Relaxed structures: Pd5Se4

Films of Pd5Se4 with (010) faces were cut to different thicknesses. Each has the bulk's composition, and bare surfaces. The in-plane lattice was held at the bulk's, and all atoms relaxed.

Pd5Se4 (P21/c), relaxed in vdW-DF2 (VASP):
{"group": "P2_1/c", "cell": {"a": 6.952, "b": 4.862, "c": 11.732, "beta": 102.56}, "sites": [["Pd", "2a", 0, 0, 0], ["Pd", "4e", 0.226, 0.6617, 0.1741], ["Pd", "4e", 0.3288, 0.1717, 0.5023], ["Se", "4e", 0.0851, 0.6357, 0.864], ["Se", "4e", 0.4859, 0.0427, 0.8558]]}

Pd5Se4 (P21/c), relaxed in LDA (SIESTA):
{"group": "P2_1/c", "cell": {"a": 6.576, "b": 4.571, "c": 11.08, "beta": 101.93}, "sites": [["Pd", "2a", 0, 0, 0], ["Pd", "4e", 0.2229, 0.6666, 0.1734], ["Pd", "4e", 0.3299, 0.1655, 0.5046], ["Se", "4e", 0.0884, 0.6369, 0.8616], ["Se", "4e", 0.4814, 0.0408, 0.8549]]}

The (010) surface of Pd5Se4 (P21/c), 4.6 Å film, relaxed in PBEsol (our DFT code):
18
Lattice="11.0697 -0.0103 0 -1.3616 6.4769 0 0 0 16.8206" pbc="T T F"
Se 6.677 3.514 6.478
Se 3.442 1.721 6.566
Se 9.334 0.862 7.097
Pd 4.419 3.806 7.225
Pd -0.444 2.899 7.253
Pd 8.349 4.928 7.515
Pd 5.234 0.568 7.819
Se -0.243 5.367 7.944
Pd 7.599 2.196 8.268
Pd 2.064 2.202 8.552
Se 5.292 5.361 8.877
Pd 10.769 0.563 9.002
Pd 2.814 4.933 9.305
Pd 5.091 2.894 9.567
Pd 9.954 3.801 9.596
Se 3.799 0.867 9.723
Se 8.977 1.716 10.254
Se 1.142 3.519 10.343
